Relaxed structures: V2PtNi8

Films of V2PtNi8 were cut with (001) or (100) faces. Each has the bulk's composition, and bare surfaces. Indices refer to the conventional cell of the ordered crystal (C2/m). The in-plane lattice was held at the bulk's, and all atoms relaxed.

The (001) surface of V2PtNi8 (C2/m), 10.8 Å film, relaxed in PBEsol (VASP):
22
Lattice="3.5485 0 0 -1.7742 6.409 0 0 0 23.3198" pbc="T T F"
Ni 1.774 4.4 6.599
Ni 1.774 2.035 7.111
Ni 0 6.045 7.534
V 0 3.397 7.926
Ni 0 1.077 8.462
Pt 1.774 5.007 8.957
Ni 1.774 2.494 9.509
V 1.774 0.123 10.008
Ni 0 3.967 10.447
Ni 0 1.517 10.94
Ni 1.774 5.49 11.428
Ni 1.774 3.032 11.892
Ni 1.774 0.597 12.379
Ni 0 4.556 12.873
V 0 1.991 13.312
Ni 1.774 6.029 13.811
Pt 1.774 3.516 14.363
Ni 1.774 1.037 14.857
V 0 5.126 15.394
Ni 0 2.478 15.786
Ni 0 0.078 16.209
Ni 1.774 4.123 16.72

The (100) surface of V2PtNi8 (C2/m), 12.4 Å film, relaxed in PBEsol (VASP):
22
Lattice="3.5485 0 0 0 5.5727 0 0 0 24.8888" pbc="T T F"
Ni 0 4.418 6.675
Ni 1.774 0.504 7.143
V 0 2.292 7.601
Ni 1.774 3.896 8.196
Ni 0 5.536 8.779
Pt 1.774 1.653 9.316
Ni 0 3.334 9.919
Ni 1.774 4.975 10.497
V 0 1.042 11.123
Ni 1.774 2.772 11.616
Ni 0 4.433 12.185
Ni 1.774 0.51 12.704
Ni 0 2.171 13.272
V 1.774 3.902 13.766
Ni 0 5.541 14.392
Ni 1.774 1.61 14.969
Pt 0 3.291 15.572
Ni 1.774 4.98 16.109
Ni 0 1.047 16.693
V 1.774 2.651 17.287
Ni 0 4.44 17.746
Ni 1.774 0.525 18.214
